Relaxed structures: Ge6SSe3Te2

One point defect at a time was put into Ge6SSe3Te2: Ge vacancy (site 6 of 6); S-on-Se antisite (site 2 of 3); Te vacancy (site 2 of 2). The perfect cell has 36 atoms. Its lattice was held, and the atoms relaxed.

Ge6SSe3Te2 (P3m1), relaxed in MS2 (VASP):
{"group": "P3m1", "cell": {"a": 3.985, "c": 20.212}, "sites": [["Ge", "1a", 0, 0, 0.4898], ["Ge", "1a", 0, 0, 0.9844], ["Ge", "1b", "1/3", "2/3", 0.165], ["Ge", "1b", "1/3", "2/3", 0.671], ["Ge", "1c", "2/3", "1/3", 0.3279], ["Ge", "1c", "2/3", "1/3", 0.8223], ["S", "1a", 0, 0, 0.7621], ["Se", "1a", 0, 0, 0.2602], ["Se", "1b", "1/3", "2/3", 0.4224], ["Se", "1b", "1/3", "2/3", 0.917], ["Te", "1c", "2/3", "1/3", 0.086], ["Te", "1c", "2/3", "1/3", 0.5919]]}

A neutral Ge vacancy (site 6 of 6) in Ge6SSe3Te2 (P3m1), 36-atom cell, relaxed in r2SCAN (VASP):
{"group": "P31m", "cell": {"a": 6.908, "c": 21.436}, "sites": [["Ge", "1a", 0, 0, 0.3157], ["Ge", "2b", "1/3", "2/3", 0.335], ["Ge", "2b", "1/3", "2/3", 0.8479], ["Ge", "3c", 0, 0.2913, 0.1762], ["Ge", "3c", 0, 0.3345, 0.6801], ["Ge", "3c", 0, 0.631, 0.0081], ["Ge", "3c", 0, 0.6645, 0.5129], ["S", "3c", 0, 0.7051, 0.239], ["Se", "1a", 0, 0, 0.0938], ["Se", "1a", 0, 0, 0.572], ["Se", "2b", "1/3", "2/3", 0.0721], ["Se", "2b", "1/3", "2/3", 0.5751], ["Se", "3c", 0, 0.6632, 0.7405], ["Te", "3c", 0, 0.3277, 0.4023], ["Te", "3c", 0, 0.3296, 0.916]]}

A neutral Ge vacancy (site 6 of 6) in Ge6SSe3Te2 (P3m1), 36-atom cell, relaxed in PBEsol (GPAW):
{"group": "P31m", "cell": {"a": 6.884, "c": 19.979}, "sites": [["Ge", "1a", 0, 0, 0.6799], ["Ge", "2b", "1/3", "2/3", 0.163], ["Ge", "2b", "1/3", "2/3", 0.6729], ["Ge", "3c", 0, 0.3328, 0.4904], ["Ge", "3c", 0, 0.3618, 0.9924], ["Ge", "3c", 0, 0.6625, 0.3249], ["Ge", "3c", 0, 0.692, 0.8272], ["S", "3c", 0, 0.3155, 0.7589], ["Se", "1a", 0, 0, 0.4216], ["Se", "1a", 0, 0, 0.9109], ["Se", "2b", "1/3", "2/3", 0.4197], ["Se", "2b", "1/3", "2/3", 0.9164], ["Se", "3c", 0, 0.3393, 0.2557], ["Te", "3c", 0, 0.6669, 0.592], ["Te", "3c", 0, 0.6779, 0.0841]]}

A neutral S-on-Se antisite (site 2 of 3) in Ge6SSe3Te2 (P3m1), 36-atom cell, relaxed in r2SCAN (VASP):
{"group": "P31m", "cell": {"a": 6.908, "c": 21.436}, "sites": [["Ge", "1a", 0, 0, 0.3341], ["Ge", "1a", 0, 0, 0.8393], ["Ge", "2b", "1/3", "2/3", 0.3339], ["Ge", "2b", "1/3", "2/3", 0.8385], ["Ge", "3c", 0, 0.3338, 0.181], ["Ge", "3c", 0, 0.3368, 0.674], ["Ge", "3c", 0, 0.6668, 0.0192], ["Ge", "3c", 0, 0.6776, 0.5148], ["S", "1a", 0, 0, 0.569], ["S", "3c", 0, 0.666, 0.2342], ["Se", "1a", 0, 0, 0.0795], ["Se", "2b", "1/3", "2/3", 0.0796], ["Se", "2b", "1/3", "2/3", 0.5745], ["Se", "3c", 0, 0.6637, 0.735], ["Te", "3c", 0, 0.3334, 0.9107], ["Te", "3c", 0, 0.3338, 0.406]]}

A neutral S-on-Se antisite (site 2 of 3) in Ge6SSe3Te2 (P3m1), 36-atom cell, relaxed in PBEsol (GPAW):
{"group": "P31m", "cell": {"a": 6.884, "c": 19.979}, "sites": [["Ge", "1a", 0, 0, 0.1663], ["Ge", "1a", 0, 0, 0.6718], ["Ge", "2b", "1/3", "2/3", 0.1676], ["Ge", "2b", "1/3", "2/3", 0.6727], ["Ge", "3c", 0, 0.3209, 0.4884], ["Ge", "3c", 0, 0.3331, 0.9837], ["Ge", "3c", 0, 0.6649, 0.3302], ["Ge", "3c", 0, 0.6664, 0.8214], ["S", "1a", 0, 0, 0.4245], ["S", "3c", 0, 0.3342, 0.7603], ["Se", "1a", 0, 0, 0.915], ["Se", "2b", "1/3", "2/3", 0.4215], ["Se", "2b", "1/3", "2/3", 0.9149], ["Se", "3c", 0, 0.3359, 0.261], ["Te", "3c", 0, 0.6651, 0.5916], ["Te", "3c", 0, 0.6664, 0.0863]]}

A neutral Te vacancy (site 2 of 2) in Ge6SSe3Te2 (P3m1), 36-atom cell, relaxed in r2SCAN (VASP):
{"group": "P31m", "cell": {"a": 6.908, "c": 21.436}, "sites": [["Ge", "1a", 0, 0, 0.1799], ["Ge", "1a", 0, 0, 0.6763], ["Ge", "2b", "1/3", "2/3", 0.1791], ["Ge", "2b", "1/3", "2/3", 0.6778], ["Ge", "3c", 0, 0.3343, 0.5148], ["Ge", "3c", 0, 0.3398, 0.0147], ["Ge", "3c", 0, 0.6661, 0.3333], ["Ge", "3c", 0, 0.7218, 0.8444], ["S", "3c", 0, 0.3305, 0.2329], ["Se", "3c", 0, 0.3311, 0.7385], ["Se", "3c", 0, 0.6582, 0.0766], ["Se", "3c", 0, 0.6641, 0.5755], ["Te", "1a", 0, 0, 0.4048], ["Te", "2b", "1/3", "2/3", 0.4059], ["Te", "2b", "1/3", "2/3", 0.9033]]}

A neutral Te vacancy (site 2 of 2) in Ge6SSe3Te2 (P3m1), 36-atom cell, relaxed in PBEsol (GPAW):
{"group": "P31m", "cell": {"a": 6.884, "c": 19.979}, "sites": [["Ge", "1a", 0, 0, 0.327], ["Ge", "1a", 0, 0, 0.8214], ["Ge", "2b", "1/3", "2/3", 0.3278], ["Ge", "2b", "1/3", "2/3", 0.8243], ["Ge", "3c", 0, 0.2753, 0.1623], ["Ge", "3c", 0, 0.3327, 0.6738], ["Ge", "3c", 0, 0.6532, 0.9883], ["Ge", "3c", 0, 0.6641, 0.4898], ["S", "3c", 0, 0.6705, 0.7605], ["Se", "3c", 0, 0.3375, 0.4195], ["Se", "3c", 0, 0.3424, 0.9168], ["Se", "3c", 0, 0.6685, 0.257], ["Te", "1a", 0, 0, 0.5924], ["Te", "2b", "1/3", "2/3", 0.0912], ["Te", "2b", "1/3", "2/3", 0.5916]]}

A neutral Te vacancy (site 2 of 2) in Ge6SSe3Te2 (P3m1), 36-atom cell, relaxed in MS2 (VASP):
{"group": "P31m", "cell": {"a": 6.903, "c": 20.212}, "sites": [["Ge", "1a", 0, 0, 0.1782], ["Ge", "1a", 0, 0, 0.6735], ["Ge", "2b", "1/3", "2/3", 0.1756], ["Ge", "2b", "1/3", "2/3", 0.6737], ["Ge", "3c", 0, 0.3356, 0.5111], ["Ge", "3c", 0, 0.3467, 0.0107], ["Ge", "3c", 0, 0.6671, 0.3292], ["Ge", "3c", 0, 0.7266, 0.84], ["S", "3c", 0, 0.3295, 0.2378], ["Se", "3c", 0, 0.3301, 0.7424], ["Se", "3c", 0, 0.658, 0.0805], ["Se", "3c", 0, 0.6626, 0.5795], ["Te", "1a", 0, 0, 0.4084], ["Te", "2b", "1/3", "2/3", 0.4092], ["Te", "2b", "1/3", "2/3", 0.9074]]}
